Crystal record: HfMoO4 (P21/c)

HfMoO4 was derived from HfVO4 (Pc; itself made from VO2 by substitution) by replacing V by Mo.

How was it computed?
We optimised the atoms and lattice with plane-wave PBEsol in VASP, keeping the symmetry. We then ran r2SCAN (VASP) on the result. For comparison we relaxed it with the machine-learned potential SevenNet-0.

Computing times, on virtual CPUs of a shared server
Method | k-points | One run
PBEsol (VASP) | 6×6×6 | 4.1 min on 6 CPUs
r2SCAN (VASP) | 6×6×6 | 4.3 min on 16 CPUs
SevenNet-0 | n/a | under 1 s on 1 CPU
One run is the wall time to compute the 12-atom cell from scratch, at fixed geometry with those k-points, plus any analysis of its bands, orbitals and charges, which differs between methods.

PBEsol often misses the gap of magnetic compounds like this one. Bulk HfMoO4 was computed with parallel spins. At its relaxed geometry under PBEsol, one antiparallel start ends about 95 meV per magnetic atom higher, and no other order was tried.

Where are the atoms?
The crystal is monoclinic (P21/c). Its primitive cell in POSCAR format:
HfMoO4
1.0
5.6893 0 -0.0702
0 4.7729 0
-2.1968 0 5.2484
O Mo Hf
8 2 2
Direct
0.1065 0.454 0.4048
0.9035 0.942 0.1031
0.9035 0.058 0.6031
0.1065 0.546 0.9048
0.3935 0.954 0.5952
0.5965 0.442 0.8969
0.5965 0.558 0.3969
0.3935 0.046 0.0952
0.25 0.25 0.75
0.25 0.75 0.25
0.75 0.75 0.75
0.75 0.25 0.25

What does the calculation predict?
Formation energy (eV/atom): PBEsol gives −2.701
Spin moment per atom (μB): PBEsol gives 0.33, r2SCAN gives 0.33
Volume per atom (Å³): PBEsol gives 11.82, SevenNet-0 gives 12.53
Bulk modulus (GPa): SevenNet-0 gives 179

It has no band gap in PBEsol, and the states at the Fermi level are mainly Mo d.

What is known of its stability?
At 0 K, SevenNet-0 finds no imaginary vibration in a supercell of 24 atoms.